Computed properties of Na4AuBr2Cl (P2/m)

This crystal was derived from Rb4AuBr2Cl (P2/m) by replacing Rb by Na.

How was it computed?
The geometry is from r2SCAN (our DFT code, 500 eV cutoff) under symmetry constraints. Single-point runs followed with TASK (VASP). Values from PBEsol (our DFT code) and the machine-learned potential PET-OMAD-S follow a separate relaxation.

Computing times, on virtual CPUs of a shared AMD EPYC server
Method | k-points | One run
r2SCAN (our DFT code) | 4×7×4 | 60 s on 1 CPU
PBEsol (our DFT code) | 4×7×4 | 36 s on 1 CPU
TASK (VASP) | 4×7×4 | not given
RS-DDH (VASP) | 2×4×2 | not given
HSE06 (VASP) | 2×4×2 | not given
PET-OMAD-S | n/a | under 1 s on 1 CPU
One run is the wall time to compute the 8-atom cell from scratch, at fixed geometry with those k-points, plus any analysis of its bands, orbitals and charges, which differs between methods. One run of RS-DDH (VASP) leaves out the run for its permittivity.

The formation energy's elemental references include the Br2 molecule. TASK is a meta-GGA for band gaps, whose exchange depends strongly on the kinetic energy density, with LDA correlation.

Where are the atoms?
Monoclinic, P2/m (No. 10), with a = 7.193 Å, b = 4.128 Å, c = 7.258 Å, β = 109.3°
Cl 1f (0, 1/2, 1/2)
Br 1e (1/2, 1/2, 0), 1g (1/2, 0, 1/2)
Na 2m (0.243, 0, 0.739), 2n (0.249, 1/2, 0.259)
Au 1a (0, 0, 0)

What does the calculation predict?
Property | r2SCAN | PBEsol | PET-OMAD-S | TASK
Band gap (eV) | 2.82 | 2.40 | n/a | 4.26
Formation energy (eV/atom) | −1.482 | −1.262 | −1.240 | n/a
Volume per atom (Å³) | 25.42 | 25.18 | 25.24 | n/a
Mean static permittivity | 6.9 | 7.5 | n/a | n/a
Bulk modulus (GPa) | n/a | 22 | 23 | n/a
Harmonic-mean electron mass (m_e) | 0.360 | 0.338 | n/a | 0.423
Harmonic-mean hole mass (m_e) | 0.81 | 0.74 | n/a | 1.06
Long-wavelength refractive index | 1.81 | 1.89 | n/a | n/a
Shear modulus (GPa) | n/a | 11 | 12 | n/a

In r2SCAN the gap is nearly direct; the valence edge is mainly Au s; the conduction edge is mainly Na s and Au p. Local-orbital LDA in the program SIESTA disagrees on the volume per atom, giving 22.99 Å³.

What is known of its stability?
At 0 K, r2SCAN finds no imaginary vibration at the zone centre, though PET-OMAD-S finds a vibration that is very soft or unstable.